Tetragonal MgCuAl from first principles

This crystal was derived from MgZnAl (I4mm) by replacing Zn by Cu.

Structure relaxed by r2SCAN in our DFT code. Relaxed separately: the hybrid HSE06 (our DFT code).

Computing times, on virtual CPUs of a shared AMD EPYC server
Method | k-points | One run
r2SCAN (our DFT code) | 13×13×13 | 48 s on 1 CPU
MS-B86bl (VASP) | 13×13×13 | not given
SCAN (VASP) | 13×13×13 | not given
HSE06 (our DFT code) | 11×11×11 | 42 s on 4 CPUs
HSE12s (our DFT code) | 11×11×11 | 50 s on 6 CPUs
One run is the wall time to compute the 3-atom cell from scratch, at fixed geometry with those k-points, plus any analysis of its bands, orbitals and charges, which differs between methods.

The plasma energy is the unscreened one, from the bands' slopes on the Fermi surface, which was sampled on a fine grid of its own, and not on the k-mesh. It is not the plasmon's energy, which is shifted by transitions between bands. Among metals that have been measured, Drude fits to optical data mostly come within 10% of such values for simple and noble metals. They are up to about 40% lower for transition metals and their compounds, and lower still for strongly correlated ones. The mean over directions is a root mean square. The product ρλ of resistivity and mean free path follows from the Fermi surface alone, which was sampled on a fine grid of its own, and not on the k-mesh. It assumes one mean free path λ for all electrons, and gives neither ρ nor λ by itself. The smaller it is, the less resistivity a thin film's or wire's surfaces add. As a guide to real films it is rough: among metals that have been measured, fits to resistivity against thickness match it for some, and are larger for most, at times tenfold. The mean over directions is a harmonic one. HSE06 tends to make a metal's bands too wide and its moments too large, so a GGA is often nearer to measurement.

Property | Method and value
Formation energy (eV/atom) | r2SCAN gives −0.092, HSE06 gives −0.091
Volume per atom (Å³) | r2SCAN gives 15.64, HSE06 gives 16.00
Drude plasma energy (mean over directions), in eV | r2SCAN gives 7.65
Resistivity times mean free path, ρλ (mean over directions), in 10⁻¹⁶ Ω m² | r2SCAN gives 9.60

It has no band gap in r2SCAN. It has none in HSE06 or HSE12s either.

At 0 K, PBEsol in our DFT code finds an imaginary vibration in a supercell of 648 atoms, which may only come from too few k-points, though HSE06 finds no imaginary vibration at the zone centre.

data_MgCuAl
_symmetry_space_group_name_H-M 'I4mm'
_symmetry_Int_Tables_number 107
_cell_length_a 2.979
_cell_length_b 2.979
_cell_length_c 10.577
_cell_angle_alpha 90
_cell_angle_beta 90
_cell_angle_gamma 90
loop_
_atom_site_label
_atom_site_fract_x
_atom_site_fract_y
_atom_site_fract_z
Mg1 0 0 0.0079
Al1 0 0 0.3048
Cu1 0 0 0.674